Relaxed structures: TiVO4

One point defect at a time was put into TiVO4: Ti vacancy; V vacancy. The perfect cell has 24 atoms. Its lattice was held, and the atoms relaxed.

A neutral Ti vacancy in TiVO4 (Cmmm), 24-atom cell, relaxed in PBEsol (VASP):
{"group": "Immm", "cell": {"a": 6.441, "b": 6.502, "c": 11.507}, "sites": [["O", "4g", 0, 0.3154, 0], ["O", "4h", 0, 0.3111, 0.5], ["O", "8l", 0, 0.307, 0.2433], ["O", "8m", 0.2008, 0, 0.377], ["O", "8m", 0.2254, 0, 0.1391], ["Ti", "2c", 0, 0, 0.5], ["Ti", "4i", 0, 0, 0.2375], ["V", "4j", 0, 0.5, 0.1179], ["V", "4j", 0, 0.5, 0.3751]]}

A neutral V vacancy in TiVO4 (Cmmm), 24-atom cell, relaxed in PBEsol (VASP):
{"group": "Immm", "cell": {"a": 6.441, "b": 6.502, "c": 11.507}, "sites": [["O", "4e", 0.1981, 0, 0], ["O", "4f", 0.192, 0, 0.5], ["O", "8l", 0, 0.2967, 0.1438], ["O", "8l", 0, 0.3098, 0.3816], ["O", "8m", 0.2073, 0, 0.2468], ["Ti", "4i", 0, 0, 0.1265], ["Ti", "4i", 0, 0, 0.3841], ["V", "2b", 0, 0.5, 0.5], ["V", "4j", 0, 0.5, 0.2357]]}
